Relaxed structures: YSc2InN4

One point defect at a time was put into YSc2InN4: Y-on-Sc antisite (site 1 of 2); N interstitial; In interstitial. The perfect cell has 32 atoms. Its lattice was held, and the atoms relaxed.

A neutral Y-on-Sc antisite (site 1 of 2) in YSc2InN4 (Pmm2), 32-atom cell, relaxed in PBE (VASP):
{"group": "Fmm2", "cell": {"a": 9.355, "b": 13.218, "c": 13.193}, "sites": [["In", "16e", 0.249, 0.1257, 0.377], ["N", "8b", 0.25, 0.25, 0.0053], ["N", "8b", 0.25, 0.25, 0.2415], ["N", "8c", 0, 0.1247, 0.3824], ["N", "8c", 0, 0.1253, 0.6191], ["N", "8c", 0, 0.1285, 0.1216], ["N", "8c", 0, 0.1286, 0.8786], ["N", "8d", 0.2434, 0, 0.5059], ["N", "8d", 0.25, 0, 0.2413], ["Sc", "4a", 0, 0, 0.5024], ["Sc", "8c", 0, 0.2482, 0.5028], ["Sc", "16e", 0.2487, 0.126, 0.622], ["Y", "4a", 0, 0, 0.0007], ["Y", "4a", 0, 0, 0.2526], ["Y", "4a", 0, 0, 0.7489], ["Y", "8c", 0, 0.2495, 0.2512]]}

A neutral N interstitial in YSc2InN4 (Pmm2), 32-atom cell, spin-polarized, relaxed in PBE (VASP):
{"group": "Fmm2", "cell": {"a": 9.355, "b": 13.218, "c": 13.193}, "sites": [["In", "8c", 0, 0.1231, 0.6214], ["In", "8c", 0, 0.1321, 0.1388], ["N", "4a", 0, 0, 0.2525], ["N", "4a", 0, 0, 0.4902], ["N", "4a", 0, 0, 0.7556], ["N", "8c", 0, 0.0505, 0.9974], ["N", "8c", 0, 0.241, 0.4868], ["N", "8c", 0, 0.2489, 0.2531], ["N", "16e", 0.2469, 0.1254, 0.6298], ["N", "16e", 0.2494, 0.1251, 0.3639], ["Sc", "8b", 0.25, 0.25, 0.2499], ["Sc", "8c", 0, 0.123, 0.3726], ["Sc", "8c", 0, 0.1338, 0.8605], ["Sc", "8d", 0.2484, 0, 0.7498], ["Y", "8b", 0.25, 0.25, 0.4988], ["Y", "8d", 0.2469, 0, 0.9973]]}

A neutral In interstitial in YSc2InN4 (Pmm2), 32-atom cell, relaxed in PBE (VASP):
33
Lattice="0 4.6775 6.5963 0 -4.6775 6.5963 6.6089 -4.6775 0" pbc="T T T"
Sc 1.652 -2.055 1.856
Y 3.375 -4.519 3.141
N 3.334 -2.225 3.152
Y 0.004 0.13 3.298
In 1.652 -2.393 4.908
In 5.007 -2.295 4.912
N 1.652 -4.574 4.954
N 4.943 -4.617 4.976
N 1.652 -0.284 4.962
In 1.652 1.496 6.122
N 6.557 -7.033 6.593
Sc 6.365 -4.932 6.584
Sc 0.02 -4.652 6.567
Sc 3.284 -4.652 6.567
N 3.356 -2.355 6.593
Sc 3.548 -0.254 6.584
N 3.421 -6.835 6.71
N 6.493 -2.158 6.71
Sc 1.652 -2.306 7.951
N 1.652 -4.576 8.149
N 4.917 -4.614 8.108
N 1.652 0.059 8.05
N 4.996 0.064 8.108
Sc 4.922 -7.002 8.155
Sc 4.991 -2.324 8.155
N 6.49 -6.884 9.564
N 3.423 -2.206 9.564
Y 6.539 -4.519 9.738
N 6.579 -2.225 9.749
Y 3.301 -4.547 9.894
In 1.652 -1.872 10.681
In 4.907 -2.295 11.509
N 4.971 -4.617 11.573
